Crystal record: Zn6STe5 (C2/m)

This crystal was derived from Pb6STe5 (C2/m; itself made from PbTe by substitution) by replacing Pb by Zn.

Method
Structure relaxed by PBEsol in the program GPAW. Also run on that structure: r2SCAN (VASP).

Computing times, on virtual CPUs of a shared Intel Xeon server
Method | k-points | One run
PBEsol (GPAW) | 8×5×8 | 12 min on 8 CPUs
r2SCAN (VASP) | 8×5×8 | not given
HSE06 (VASP) | 4×3×4 | not given
One run is the wall time to compute the 12-atom cell from scratch, at fixed geometry with those k-points, plus any analysis of its bands, orbitals and charges, which differs between methods.

A machine-learned potential finds that this structure, once disturbed, distorts and gains at least 113 meV per atom. The formation energy's elemental references include the S8 molecule. The density of states is a broadened average over interpolated bands, and can be 20% or more from the value at the Fermi level itself.

Properties
Method | Formation energy (eV/atom) | Volume per atom (Å³) | Density of states within 0.4 eV of E_F (states/eV per atom)
PBEsol | −0.203 | 21.71 | 0.31
r2SCAN | n/a | n/a | 0.26

It has no band gap in PBEsol. The machine-learned potential MACE-MPA-0 has no result, as it relaxes the crystal to another structure.

Structure
Monoclinic, C2/m (No. 12), with a = 20.498 Å, b = 3.862 Å, c = 6.975 Å, β = 109.3°
S 2a (0, 0, 0)
Te 4i (0.3332, 0, 0.023), 2d (0, 1/2, 1/2), 4i (0.1630, 0, 0.452)
Zn 4i (0.0763, 0, 0.780), 4i (0.2588, 0, 0.274), 4i (0.5731, 0, 0.220)